Crystal record: FeSn2C6P6 (P-31m)

This crystal was built from FePb2C6N6 (P-3) by replacing N by P, then replacing Pb by Sn.

Structure relaxed by rVV10 in our DFT code. Also run on that structure: the hybrid HSE06 (VASP). Relaxed separately: r2SCAN+rVV10 (our DFT code).

Computing times, on virtual CPUs of a shared AMD EPYC server
Method | k-points | One run
rVV10 (our DFT code) | 4×4×4 | 27 s on 1 CPU
r2SCAN+rVV10 (our DFT code) | 4×4×4 | 21 s on 1 CPU
r2SCAN0 (VASP) | 2×2×2 | not given
HSE06 (VASP) | 2×2×2 | not given
One run is the wall time to compute the 15-atom cell from scratch, at fixed geometry with those k-points, plus any analysis of its bands, orbitals and charges, which differs between methods.

The properties listed below are for a state with no moment on Fe. The formation energy's elemental references include diamond-cubic C and orthorhombic P. The geometry comes from the rVV10 functional, which tends to make lattice constants too large, by up to about 3%.

data_FeSn2C6P6
_symmetry_space_group_name_H-M 'P-31m'
_symmetry_Int_Tables_number 162
_cell_length_a 7.637
_cell_length_b 7.637
_cell_length_c 6.54
_cell_angle_alpha 90
_cell_angle_beta 90
_cell_angle_gamma 120
loop_
_atom_site_label
_atom_site_fract_x
_atom_site_fract_y
_atom_site_fract_z
C1 0 0.7932 0.1559
P1 0 0.5915 0.2317
Fe1 0 0 0
Sn1 0.3333 0.6667 0.5

At 0 K, rVV10 finds no imaginary vibration at the zone centre. In rVV10 it is unstable against its elements.

Property | rVV10 | HSE06 | r2SCAN+rVV10
Band gap (eV) | 0.63 | 1.25 | 0.60
Formation energy (eV/atom) | 0.924 | n/a | 1.080
Volume per atom (Å³) | 22.02 | n/a | 20.99
Bulk modulus (GPa) | 26 | n/a | 28
Harmonic-mean electron mass (m_e) | 0.461 | n/a | 0.391
Harmonic-mean hole mass (m_e) | 0.88 | n/a | n/a

In rVV10 the gap is indirect; the valence edge is mainly Fe d, P p and C p; the conduction edge is mainly C p and Sn p. r2SCAN0 typically makes a semiconductor's gap 0.7 eV too wide. The hybrid r2SCAN0 in the program VASP disagrees on the band gap, giving 1.98 eV.